Trigonal Cs2AuF from first principles

Cs2AuF was modelled from Rb2AuCl (R-3m) by replacing Cl by F, then replacing Rb by Cs.

Method
We optimised the atoms and lattice with plane-wave r2SCAN in our DFT code, keeping the symmetry. We then ran the hybrid DD-RSH-CAM+SOC (our DFT code) on the result. For comparison we relaxed it with the hybrid HSE06 (our DFT code) and PBEsol (our DFT code).

Computing times, on virtual CPUs of a shared AMD EPYC server
Method | k-points | One run
r2SCAN (our DFT code) | 8×8×8 | 48 s on 1 CPU
r2SCAN (VASP) | 8×8×8 | not given
PBEsol (our DFT code) | 8×8×8 | 29 s on 1 CPU
SCAN (VASP) | 8×8×8 | not given
r2SCAN-L (VASP) | 8×8×8 | not given
DD-RSH-CAM+SOC (our DFT code) | 5×5×5 | 3 min on 6 CPUs
HSE06 (our DFT code) | 8×8×8 | 24 s on 8 CPUs
One run is the wall time to compute the 4-atom cell from scratch, at fixed geometry with those k-points, plus any analysis of its bands, orbitals and charges, which differs between methods. One run of DD-RSH-CAM+SOC (our DFT code) leaves out the run for its permittivity.

DD-RSH-CAM is a range-separated dielectric-dependent hybrid on PBE, with full exact exchange at short range and a share 1/ε∞ at long range. Its range is here the published mean, and isn't fitted. By the cell's electronic permittivity in r2SCAN, 1/ε∞ is 30.7%.

Properties
Property | Method and value
Band gap (eV) | r2SCAN gives 2.77, HSE06 gives 2.92, PBEsol gives 2.39, DD-RSH-CAM+SOC gives 3.75
Formation energy (eV/atom) | r2SCAN gives −1.547, HSE06 gives −1.427, PBEsol gives −1.355
Volume per atom (Å³) | r2SCAN gives 35.57, HSE06 gives 37.42, PBEsol gives 33.91
Bulk modulus (GPa) | HSE06 gives 13, PBEsol gives 16
Harmonic-mean electron mass (m_e) | r2SCAN gives 0.454, HSE06 gives 0.443, PBEsol gives 0.416
Harmonic-mean hole mass (m_e) | r2SCAN gives 2.65, HSE06 gives 2.19, PBEsol gives 2.52
Shear modulus (GPa) | HSE06 gives 5, PBEsol gives 6
Debye temperature from elasticity (K) | HSE06 gives 99, PBEsol gives 106

In r2SCAN the gap is indirect; the valence edge is mainly Au s.

Stability
At 0 K, PBEsol finds no imaginary vibration at the zone centre, though the machine-learned potential SevenNet-l3i5 finds it unstable, with imaginary vibration at the zone centre (down to 31i cm⁻¹).

Structure
The crystal is trigonal (R-3m). Its primitive cell in fractional coordinates:
a, b, c = 4.532, 4.532, 8.416 Å; α, β, γ = 105.62°, 105.62°, 60°
F 0.5 0.5 0.5
Cs 0.2334 0.2334 0.7002
Cs 0.7666 0.7666 0.2998
Au 0 0 0